Relaxed structures: CaMg2Cu2

Films of CaMg2Cu2 with (100) faces were cut to different thicknesses. Each has the bulk's composition, and bare surfaces. Indices refer to the conventional cell of the ordered crystal (I4/mmm). The in-plane lattice was held at the bulk's, and all atoms relaxed.

CaMg2Cu2 (I4/mmm), relaxed in PBEsol:
{"group": "I4/mmm", "cell": {"a": 4.16, "c": 11.592}, "sites": [["Ca", "2a", 0, 0, 0], ["Cu", "4e", 0, 0, 0.3982], ["Mg", "4d", 0, 0.5, 0.25]]}

CaMg2Cu2 (I4/mmm), relaxed in r2SCAN+D3(BJ)-ATM:
{"group": "I4/mmm", "cell": {"a": 4.164, "c": 11.568}, "sites": [["Ca", "2a", 0, 0, 0], ["Cu", "4e", 0, 0, 0.3981], ["Mg", "4d", 0, 0.5, 0.25]]}

The (100) surface of CaMg2Cu2 (I4/mmm), 4.2 Å film, relaxed in r2SCAN:
10
Lattice="11.6246 0 0 0 4.193 0 0 0 15.0801" pbc="T T F"
Mg 2.753 0 6.427
Mg 8.871 0 6.427
Ca 5.812 2.096 6.601
Cu 1.176 2.096 6.812
Cu 10.449 2.096 6.812
Cu 4.636 0 8.268
Cu 6.988 0 8.268
Ca 0 0 8.479
Mg 3.059 2.096 8.653
Mg 8.566 2.096 8.653

The (100) surface of CaMg2Cu2 (I4/mmm), 4.2 Å film, relaxed in PBEsol:
10
Lattice="11.5913 0 0 0 4.1604 0 0 0 15.0801" pbc="T T F"
Mg 2.759 0 6.416
Mg 8.833 0 6.416
Ca 5.796 2.08 6.643
Cu 1.174 2.08 6.797
Cu 10.418 2.08 6.797
Cu 4.622 0 8.284
Cu 6.969 0 8.284
Ca 0 0 8.437
Mg 3.037 2.08 8.665
Mg 8.554 2.08 8.665

The (100) surface of CaMg2Cu2 (I4/mmm), 4.2 Å film, relaxed in r2SCAN+D3(BJ)-ATM:
10
Lattice="11.568 0 0 0 4.1636 0 0 0 15.0801" pbc="T T F"
Mg 2.747 0 6.419
Mg 8.821 0 6.419
Ca 5.784 2.082 6.587
Cu 1.172 2.082 6.81
Cu 10.396 2.082 6.81
Cu 4.612 0 8.27
Cu 6.956 0 8.27
Ca 0 0 8.493
Mg 3.037 2.082 8.661
Mg 8.531 2.082 8.661

The (100) surface of CaMg2Cu2 (I4/mmm), 6.2 Å film, relaxed in r2SCAN:
15
Lattice="11.6246 0 0 0 4.193 0 0 0 17.1602" pbc="T T F"
Mg 2.827 0 6.408
Mg 8.798 0 6.408
Cu 1.175 2.096 6.622
Cu 10.449 2.096 6.622
Ca 5.812 2.096 6.756
Ca 0 0 8.58
Cu 4.59 0 8.58
Cu 7.034 0 8.58
Mg 2.9 2.096 8.58
Mg 8.725 2.096 8.58
Ca 5.812 2.096 10.404
Cu 1.175 2.096 10.538
Cu 10.449 2.096 10.538
Mg 2.827 0 10.752
Mg 8.798 0 10.752

The (100) surface of CaMg2Cu2 (I4/mmm), 6.2 Å film, relaxed in PBEsol:
15
Lattice="11.5913 0 0 0 4.1604 0 0 0 17.1602" pbc="T T F"
Mg 2.83 0 6.397
Mg 8.761 0 6.397
Cu 1.172 2.08 6.65
Cu 10.419 2.08 6.65
Ca 5.796 2.08 6.78
Ca 0 0 8.58
Cu 4.579 0 8.58
Cu 7.012 0 8.58
Mg 2.905 2.08 8.58
Mg 8.686 2.08 8.58
Ca 5.796 2.08 10.381
Cu 1.172 2.08 10.51
Cu 10.419 2.08 10.51
Mg 2.83 0 10.763
Mg 8.761 0 10.763

The (100) surface of CaMg2Cu2 (I4/mmm), 6.2 Å film, relaxed in r2SCAN+D3(BJ)-ATM:
15
Lattice="11.568 0 0 0 4.1636 0 0 0 17.1602" pbc="T T F"
Mg 2.821 0 6.406
Mg 8.747 0 6.406
Cu 1.171 2.082 6.623
Cu 10.397 2.082 6.623
Ca 5.784 2.082 6.754
Ca 0 0 8.58
Cu 4.566 0 8.58
Cu 7.002 0 8.58
Mg 2.883 2.082 8.58
Mg 8.685 2.082 8.58
Ca 5.784 2.082 10.406
Cu 1.171 2.082 10.538
Cu 10.397 2.082 10.538
Mg 2.821 0 10.755
Mg 8.747 0 10.755

The (100) surface of CaMg2Cu2 (I4/mmm), 8.3 Å film, relaxed in r2SCAN:
20
Lattice="11.6246 0 0 0 4.193 0 0 0 19.2403" pbc="T T F"
Mg 2.796 0 6.393
Mg 8.829 0 6.393
Cu 1.163 2.096 6.642
Cu 10.462 2.096 6.642
Ca 5.812 2.096 6.68
Cu 4.608 0 8.455
Cu 7.017 0 8.455
Ca 0 0 8.638
Mg 2.887 2.096 8.576
Mg 8.738 2.096 8.576
Ca 5.812 2.096 10.602
Mg 2.925 0 10.664
Mg 8.699 0 10.664
Cu 1.205 2.096 10.785
Cu 10.42 2.096 10.785
Ca 0 0 12.56
Cu 4.649 0 12.598
Cu 6.975 0 12.598
Mg 3.016 2.096 12.848
Mg 8.608 2.096 12.848

The (100) surface of CaMg2Cu2 (I4/mmm), 8.3 Å film, relaxed in PBEsol:
20
Lattice="11.5913 0 0 0 4.1604 0 0 0 19.2403" pbc="T T F"
Mg 2.804 0 6.385
Mg 8.787 0 6.385
Cu 1.162 2.08 6.659
Ca 5.796 2.08 6.724
Cu 10.43 2.08 6.659
Cu 4.594 0 8.482
Cu 6.997 0 8.482
Ca 0 0 8.632
Mg 2.884 2.08 8.58
Mg 8.708 2.08 8.58
Ca 5.796 2.08 10.608
Mg 2.912 0 10.661
Mg 8.679 0 10.661
Cu 1.202 2.08 10.759
Cu 10.39 2.08 10.759
Ca 0 0 12.517
Cu 4.634 0 12.581
Cu 6.957 0 12.581
Mg 2.992 2.08 12.856
Mg 8.6 2.08 12.856

The (100) surface of CaMg2Cu2 (I4/mmm), 8.3 Å film, relaxed in r2SCAN+D3(BJ)-ATM:
20
Lattice="11.568 0 0 0 4.1636 0 0 0 19.2403" pbc="T T F"
Mg 2.791 0 6.393
Mg 8.777 0 6.393
Cu 1.159 2.082 6.646
Cu 10.409 2.082 6.646
Ca 5.784 2.082 6.685
Cu 4.584 0 8.468
Cu 6.984 0 8.468
Ca 0 0 8.642
Mg 2.871 2.082 8.579
Mg 8.697 2.082 8.579
Ca 5.784 2.082 10.599
Mg 2.913 0 10.661
Mg 8.655 0 10.661
Cu 1.2 2.082 10.773
Cu 10.368 2.082 10.773
Ca 0 0 12.556
Cu 4.625 0 12.594
Cu 6.943 0 12.594
Mg 2.993 2.082 12.847
Mg 8.576 2.082 12.847
